Hexagonal Sc3AlB8 from first principles

This crystal was derived from ScB2 (P6/mmm) by replacing 25% of the Sc by Al in an ordered pattern.

How was it computed?
VASP relaxed the cell in r2SCAN, with PBE PAW potentials (B, Al, Sc_sv), a 520 eV cutoff, Gaussian smearing of 0.1 eV. That geometry also served for RPA@r2SCAN (VASP).

Computing times, on virtual CPUs of a shared Intel Xeon server
Method | k-points | One run
r2SCAN (VASP) | 10×6×6 | 3.5 min on 1 CPU
SCAN (VASP) | 10×6×6 | 6.2 min on 1 CPU
RPA@r2SCAN (VASP) | n/a | 66 min on 16 CPUs
One run is the wall time to compute the 12-atom cell from scratch, at fixed geometry with those k-points, plus any analysis of its bands, orbitals and charges, which differs between methods. The RPA's time for a cell covers about twenty starts of its program, on the primitive cell and several k-meshes, which count as one run.

The RPA's numerical error is about 5 meV per atom in a crystal with a clear gap and 15 in one without, or at times three times that, so it doesn't resolve smaller differences. The thermal expansion is from quasi-harmonic theory to first order, for the perfect crystal. Against 74 measured crystals, r2SCAN's mean coefficient was typically 10% off, and one time in ten 30% or more. PBEsol's was no worse, at 9% and 21%. The phonons were computed in supercells, with k-meshes of their own and a smearing of 0.3 eV. The learned potential's expansion is only a rough guide: typically 10% off PBEsol's, and at times a third or more. A metal's electrons add a small part, which the learned potential leaves out. The heat capacity is that of harmonic phonons and any free electrons at the static lattice, with the work of expansion. Against 65 measured crystals, the heat capacity in r2SCAN or PBEsol was typically 1.5% off, and one time in ten 5% or more.

Where are the atoms?
The crystal is hexagonal (P6/mmm). Its primitive cell in fractional coordinates:
a, b, c = 3.46, 6.212, 6.212 Å; α, β, γ = 60°, 90°, 90°
B 0.5 0.8344 0.3312
B 0.5 0.8344 0.8344
B 0.5 0.3333 0.3333
B 0.5 0.3312 0.8344
B 0.5 0.1656 0.1656
B 0.5 0.1656 0.6688
B 0.5 0.6688 0.1656
B 0.5 0.6667 0.6667
Al 0 0 0
Sc 0 0 0.5
Sc 0 0.5 0
Sc 0 0.5 0.5

What does the calculation predict?
Property | Method and value
Formation energy (eV/atom) | r2SCAN gives −0.700, RPA@r2SCAN gives −0.689
Volume per atom (Å³) | r2SCAN gives 9.63
Mean linear thermal expansion coefficient at 300 K (10⁻⁶/K) | r2SCAN gives 6.57
Heat capacity at constant pressure at 300 K (J/(K·mol of atoms)) | r2SCAN gives 16.1

It has no band gap in r2SCAN, and the states at the Fermi level are mainly Sc d and B p.

What is known of its stability?
At 0 K, r2SCAN finds no imaginary vibration at the zone centre. Its r2SCAN energy of mixing from ScB2 and AlB2 in the P6/mmm structure is −12 meV/atom.